La2AsBr2 (P-3m1)

This crystal was built from La2PBr2 (P-3m1) by replacing P by As.

Method
We optimised the atoms and lattice with plane-wave r2SCAN+D3(BJ) in VASP, keeping the symmetry. We then ran RPA@r2SCAN (VASP) on the result. For comparison we relaxed it with rev-vdW-DF2 (VASP).

Computing times, on virtual CPUs of a shared Intel Xeon server
Method | k-points | One run
r2SCAN+D3(BJ) (VASP) | 10×10×4 | not given
r2SCAN+D3(BJ) (GPAW) | 10×10×4 | 22 min on 8 CPUs
rev-vdW-DF2 (VASP) | 10×10×4 | not given
RPA@r2SCAN (VASP) | n/a | not given
One run is the wall time to compute the 5-atom cell from scratch, at fixed geometry with those k-points, plus any analysis of its bands, orbitals and charges, which differs between methods. The RPA's time for a cell covers about twenty starts of its program, on the primitive cell and several k-meshes, which count as one run.

The formation energy's elemental references include the Br2 molecule. The RPA's numerical error is about 5 meV per atom in a crystal with a clear gap and 15 in one without, or at times three times that, so it doesn't resolve smaller differences. The density of states is a broadened average over interpolated bands, and can be 20% or more from the value at the Fermi level itself.

Structure
The crystal is trigonal (P-3m1). Its primitive cell in JSON:
{"lattice_angstrom": [[4.315, 0.0, 0.0], [-2.1575, 3.7369, 0.0], [0.0, 0.0, 10.0329]], "species": ["As", "Br", "Br", "La", "La"], "fractional": [[0.0, 0.0, 0.0], [0.3333, 0.6667, 0.6504], [0.6667, 0.3333, 0.3496], [0.3333, 0.6667, 0.1679], [0.6667, 0.3333, 0.8321]]}

Properties
Formation energy (eV/atom): r2SCAN+D3(BJ) gives −2.186, rev-vdW-DF2 gives −1.963, RPA@r2SCAN gives −1.984
Volume per atom (Å³): r2SCAN+D3(BJ) gives 32.36, rev-vdW-DF2 gives 32.24
Density of states at E_F (states/eV per atom): r2SCAN+D3(BJ) gives 0.35, rev-vdW-DF2 gives 0.38

It has no band gap in r2SCAN+D3(BJ), and the states at the Fermi level are mainly La d and La f.